Relaxed structures: Zr2TiNb3N6

In Zr2TiNb3N6, one N atom in 24 (site 3 of 6) was replaced by B, C or S. All runs used one cell of 48 atoms, in which the atoms and the lattice relaxed.

B substituting for N (site 3 of 6) in Zr2TiNb3N6 (P3m1), 1 in 24, relaxed in r2SCAN:
{"group": "P3m1", "cell": {"a": 6.093, "c": 16.403}, "sites": [["B", "1a", 0, 0, 0.5068], ["N", "1a", 0, 0, 0.158], ["N", "1a", 0, 0, 0.3301], ["N", "1a", 0, 0, 0.6725], ["N", "1a", 0, 0, 0.8367], ["N", "1a", 0, 0, 0.9952], ["N", "3d", 0.0041, 0.502, 0.6726], ["N", "3d", 0.5, 0.0001, 0.9951], ["N", "3d", 0.5001, 0.0003, 0.8366], ["N", "3d", 0.5003, 0.0005, 0.5064], ["N", "3d", 0.5003, 0.0007, 0.1581], ["N", "3d", 0.5014, 0.0028, 0.3318], ["Nb", "1b", "1/3", "2/3", 0.5873], ["Nb", "1c", "2/3", "1/3", 0.0765], ["Nb", "1c", "2/3", "1/3", 0.7556], ["Nb", "3d", 0.1668, 0.3337, 0.7557], ["Nb", "3d", 0.167, 0.3339, 0.0767], ["Nb", "3d", 0.3367, 0.1683, 0.5861], ["Ti", "1b", "1/3", "2/3", 0.9159], ["Ti", "3d", 0.3313, 0.1656, 0.9159], ["Zr", "1b", "1/3", "2/3", 0.2479], ["Zr", "1c", "2/3", "1/3", 0.4165], ["Zr", "3d", 0.1679, 0.3358, 0.4173], ["Zr", "3d", 0.3322, 0.1661, 0.2481]]}

B substituting for N (site 3 of 6) in Zr2TiNb3N6 (P3m1), 1 in 24, relaxed in PBEsol:
{"group": "P3m1", "cell": {"a": 6.057, "c": 16.249}, "sites": [["B", "1a", 0, 0, 0.5072], ["N", "1a", 0, 0, 0.1575], ["N", "1a", 0, 0, 0.3303], ["N", "1a", 0, 0, 0.6725], ["N", "1a", 0, 0, 0.8366], ["N", "1a", 0, 0, 0.9951], ["N", "3d", 0.004, 0.502, 0.6728], ["N", "3d", 0.5, 0, 0.995], ["N", "3d", 0.5001, 0.0002, 0.8366], ["N", "3d", 0.5002, 0.0004, 0.5071], ["N", "3d", 0.5002, 0.0005, 0.1576], ["N", "3d", 0.5013, 0.0027, 0.3315], ["Nb", "1b", "1/3", "2/3", 0.5876], ["Nb", "1c", "2/3", "1/3", 0.0763], ["Nb", "1c", "2/3", "1/3", 0.7556], ["Nb", "3d", 0.1667, 0.3334, 0.7558], ["Nb", "3d", 0.1669, 0.3338, 0.0764], ["Nb", "3d", 0.3374, 0.1687, 0.5869], ["Ti", "1b", "1/3", "2/3", 0.9157], ["Ti", "3d", 0.3324, 0.1662, 0.9157], ["Zr", "1b", "1/3", "2/3", 0.2474], ["Zr", "1c", "2/3", "1/3", 0.4172], ["Zr", "3d", 0.1681, 0.3362, 0.4173], ["Zr", "3d", 0.3325, 0.1663, 0.2477]]}

C substituting for N (site 3 of 6) in Zr2TiNb3N6 (P3m1), 1 in 24, relaxed in r2SCAN:
{"group": "P3m1", "cell": {"a": 6.077, "c": 16.418}, "sites": [["C", "1a", 0, 0, 0.5064], ["N", "1a", 0, 0, 0.1584], ["N", "1a", 0, 0, 0.3312], ["N", "1a", 0, 0, 0.6721], ["N", "1a", 0, 0, 0.8367], ["N", "1a", 0, 0, 0.9951], ["N", "3d", 0, 0.5, 0.9951], ["N", "3d", 0.0019, 0.5009, 0.6719], ["N", "3d", 0.5, 0, 0.5061], ["N", "3d", 0.5001, 0.0001, 0.1583], ["N", "3d", 0.5002, 0.0003, 0.8366], ["N", "3d", 0.5005, 0.001, 0.3322], ["Nb", "1b", "1/3", "2/3", 0.5871], ["Nb", "1c", "2/3", "1/3", 0.0766], ["Nb", "1c", "2/3", "1/3", 0.7555], ["Nb", "3d", 0.1668, 0.3336, 0.0768], ["Nb", "3d", 0.1668, 0.3337, 0.7558], ["Nb", "3d", 0.3327, 0.1663, 0.5862], ["Ti", "1b", "1/3", "2/3", 0.9161], ["Ti", "3d", 0.3327, 0.1663, 0.9159], ["Zr", "1b", "1/3", "2/3", 0.2485], ["Zr", "1c", "2/3", "1/3", 0.4161], ["Zr", "3d", 0.1665, 0.333, 0.4171], ["Zr", "3d", 0.3331, 0.1665, 0.2482]]}

C substituting for N (site 3 of 6) in Zr2TiNb3N6 (P3m1), 1 in 24, relaxed in PBEsol:
{"group": "P3m1", "cell": {"a": 6.04, "c": 16.268}, "sites": [["C", "1a", 0, 0, 0.507], ["N", "1a", 0, 0, 0.1578], ["N", "1a", 0, 0, 0.3313], ["N", "1a", 0, 0, 0.6722], ["N", "1a", 0, 0, 0.8366], ["N", "1a", 0, 0, 0.995], ["N", "3d", 0.0001, 0.5, 0.995], ["N", "3d", 0.0018, 0.5009, 0.672], ["N", "3d", 0.5, 0, 0.5069], ["N", "3d", 0.5, 0, 0.1578], ["N", "3d", 0.5002, 0.0003, 0.8365], ["N", "3d", 0.5005, 0.0011, 0.3321], ["Nb", "1b", "1/3", "2/3", 0.5875], ["Nb", "1c", "2/3", "1/3", 0.0764], ["Nb", "1c", "2/3", "1/3", 0.7555], ["Nb", "3d", 0.1668, 0.3335, 0.0765], ["Nb", "3d", 0.1668, 0.3336, 0.7559], ["Nb", "3d", 0.333, 0.1665, 0.5867], ["Ti", "1b", "1/3", "2/3", 0.9158], ["Ti", "3d", 0.333, 0.1665, 0.9157], ["Zr", "1b", "1/3", "2/3", 0.248], ["Zr", "1c", "2/3", "1/3", 0.4167], ["Zr", "3d", 0.1666, 0.3332, 0.4174], ["Zr", "3d", 0.3332, 0.1666, 0.2477]]}

S substituting for N (site 3 of 6) in Zr2TiNb3N6 (P3m1), 1 in 24, relaxed in r2SCAN:
{"group": "P3m1", "cell": {"a": 6.091, "c": 16.632}, "sites": [["N", "1a", 0, 0, 0.156], ["N", "1a", 0, 0, 0.3278], ["N", "1a", 0, 0, 0.6765], ["N", "1a", 0, 0, 0.8386], ["N", "1a", 0, 0, 0.9953], ["N", "3d", 0.0001, 0.5, 0.8385], ["N", "3d", 0.0001, 0.5, 0.9952], ["N", "3d", 0.0037, 0.5019, 0.675], ["N", "3d", 0.5003, 0.0005, 0.1561], ["N", "3d", 0.5007, 0.0015, 0.5079], ["N", "3d", 0.5022, 0.0044, 0.3282], ["Nb", "1b", "1/3", "2/3", 0.5879], ["Nb", "1c", "2/3", "1/3", 0.0758], ["Nb", "1c", "2/3", "1/3", 0.7591], ["Nb", "3d", 0.1664, 0.3329, 0.7588], ["Nb", "3d", 0.1667, 0.3333, 0.0757], ["Nb", "3d", 0.349, 0.1745, 0.5932], ["S", "1a", 0, 0, 0.5065], ["Ti", "1b", "1/3", "2/3", 0.917], ["Ti", "3d", 0.3327, 0.1664, 0.917], ["Zr", "1b", "1/3", "2/3", 0.2441], ["Zr", "1c", "2/3", "1/3", 0.4163], ["Zr", "3d", 0.173, 0.346, 0.409], ["Zr", "3d", 0.3325, 0.1662, 0.2451]]}

S substituting for N (site 3 of 6) in Zr2TiNb3N6 (P3m1), 1 in 24, relaxed in PBEsol:
{"group": "P3m1", "cell": {"a": 6.058, "c": 16.452}, "sites": [["N", "1a", 0, 0, 0.1557], ["N", "1a", 0, 0, 0.3284], ["N", "1a", 0, 0, 0.6762], ["N", "1a", 0, 0, 0.8385], ["N", "1a", 0, 0, 0.9951], ["N", "3d", 0.0002, 0.5001, 0.995], ["N", "3d", 0.0046, 0.5023, 0.6751], ["N", "3d", 0.5, 0, 0.8383], ["N", "3d", 0.5002, 0.0004, 0.1558], ["N", "3d", 0.5006, 0.0013, 0.5082], ["N", "3d", 0.5022, 0.0045, 0.3283], ["Nb", "1b", "1/3", "2/3", 0.5881], ["Nb", "1c", "2/3", "1/3", 0.0755], ["Nb", "1c", "2/3", "1/3", 0.7588], ["Nb", "3d", 0.1665, 0.3329, 0.7588], ["Nb", "3d", 0.1667, 0.3334, 0.0755], ["Nb", "3d", 0.349, 0.1745, 0.5936], ["S", "1a", 0, 0, 0.5068], ["Ti", "1b", "1/3", "2/3", 0.9167], ["Ti", "3d", 0.333, 0.1665, 0.9167], ["Zr", "1b", "1/3", "2/3", 0.2441], ["Zr", "1c", "2/3", "1/3", 0.4167], ["Zr", "3d", 0.1728, 0.3456, 0.4095], ["Zr", "3d", 0.3327, 0.1664, 0.2449]]}
